Computed properties of Hg2CdSeTe2 (Cm)

Hg2CdSeTe2 was derived from Hg2ZnSeTe2 (Cm; itself made from HgTe by substitution) by replacing Zn by Cd.

Structure relaxed by r2SCAN in our DFT code. Also run on that structure: the hybrid HSE06 (our DFT code).

Computing times, on virtual CPUs of a shared AMD EPYC server
Method | k-points | One run
r2SCAN (our DFT code) | 6×6×5 | 2.6 min on 1 CPU
r2SCAN+rVV10 (our DFT code) | 6×6×5 | 78 s on 1 CPU
TASK (GPAW) | 6×6×5 | not given
HSE06 (our DFT code) | 4×4×3 | 69 s on 2 CPUs
HSEsol (VASP) | 4×4×3 | not given
One run is the wall time to compute the 6-atom cell from scratch, at fixed geometry with those k-points, plus any analysis of its bands, orbitals and charges, which differs between methods.

Spin-orbit coupling is left out of the properties listed below, though the crystal holds Hg and Te. For the thermal conductivity, force constants were fitted to randomly displaced supercells, with k-meshes of their own, for the phonons' Boltzmann equation with three-phonon, four-phonon and isotope scattering. The crystal is perfect, ordered and at its 0 K volume, and conduction and scattering by electrons are left out. With r2SCAN or PBEsol, half of about 90 measured crystals came within a fifth and nine in ten within a factor of 2, not counting the softest and most anharmonic, for which no value is given. Heat that tunnels between modes is added, by Wigner's formula. Where a gap was too narrow for Born charges, long-range dipole forces are left out, which in tests changed a value by up to about 10%. A random alloy can conduct several times less than an ordered one, and tens of times less if its masses differ widely. A learned potential lacks long-range dipole forces, and is typically 10 to 25% from DFT.

The crystal is monoclinic (Cm). Its primitive cell in POSCAR format:
Hg2CdSeTe2
1.0
7.5482 -2.2809 0.016
7.5482 2.2809 0.016
-2.7324 0 5.7999
Cd Se Te Hg
1 1 2 2
Direct
0.324 0.324 0.3336
0.167 0.167 0.4191
0.5004 0.5004 0.7468
0.8331 0.8331 0.0828
0.0081 0.0081 0.0153
0.6674 0.6674 0.6523

Band gap (eV): r2SCAN gives 0.00, HSE06 gives 0.29
Formation energy (eV/atom): r2SCAN gives −0.342
Volume per atom (Å³): r2SCAN gives 33.32
Mean lattice thermal conductivity at 300 K (W/(m K)): r2SCAN gives 0.679

It has no band gap in r2SCAN. PBEsol in our DFT code disagrees on the mean lattice thermal conductivity at 300 K, giving 1.165 W/(m K). The machine-learned potential PET-OMat-S disagrees on the mean lattice thermal conductivity at 300 K, giving 0.929 W/(m K).

At 0 K, r2SCAN finds no imaginary vibration at the zone centre.